Relaxed structures: Al2NP

In Al2NP, every P atom was replaced by As or Sb. Each began in the structure of Al2NP, and the atoms and the lattice relaxed within its symmetry.

Al2NAs (R3m), relaxed in PBE (VASP):
{"group": "R3m", "cell": {"a": 3.538, "c": 18.058}, "sites": [["Al", "3a", 0, 0, 0.5191], ["Al", "3a", 0, 0, 0.985], ["As", "3a", 0, 0, 0.1213], ["N", "3a", 0, 0, 0.6246]]}

Al2NAs (R3m), held on the lattice of Al2NP, relaxed in PBE (VASP):
{"group": "R3m", "cell": {"a": 3.48, "c": 17.482}, "sites": [["Al", "3a", 0, 0, 0.5191], ["Al", "3a", 0, 0, 0.9842], ["As", "3a", 0, 0, 0.1205], ["N", "3a", 0, 0, 0.6261]]}
